Ga2BAsSb2 (I-4m2)

This crystal was modelled from Ga2AlAsSb2 (I-4m2; itself made from GaSb by substitution) by replacing Al by B.

The geometry is from PBEsol (Quantum ESPRESSO, 50 Ry cutoff) under symmetry constraints. Values from the machine-learned potential PET-MAD-S 1.6 follow a separate relaxation.

Computing times, on virtual CPUs of a shared server
Method | k-points | One run
PBEsol (Quantum ESPRESSO) | 10×10×10 | 1.9 min on 8 CPUs
PET-MAD-S 1.6 | n/a | under 1 s on 1 CPU
One run is the wall time to compute the 6-atom cell from scratch, at fixed geometry with those k-points, plus any analysis of its bands, orbitals and charges, which differs between methods.

A machine-learned potential finds that this structure, once disturbed, distorts and gains at least 127 meV per atom. The density of states is a broadened average over interpolated bands, and can be 20% or more from the value at the Fermi level itself. A review of the runs doubts the density of states, as the k-mesh, or the interpolation on it, may be too coarse.

Property | PBEsol | PET-MAD-S 1.6
Formation energy (eV/atom) | 0.354 | 0.415
Volume per atom (Å³) | 18.89 | 19.48
Density of states at E_F (states/eV per atom) | 0.34 | n/a

It has no band gap in PBEsol.

At 0 K, PET-MAD-S 1.6 finds it unstable, with imaginary vibration at the zone centre (down to 104i cm⁻¹). In PBEsol it is unstable against its elements.

The crystal is tetragonal, I-4m2 (No. 119), with a = 5.085 Å, c = 8.767 Å. Its sites are B 2d (1/2, 0, 1/4); Ga 4f (0, 1/2, 0.015); As 2a (0, 0, 0); Sb 4e (0, 0, 0.316).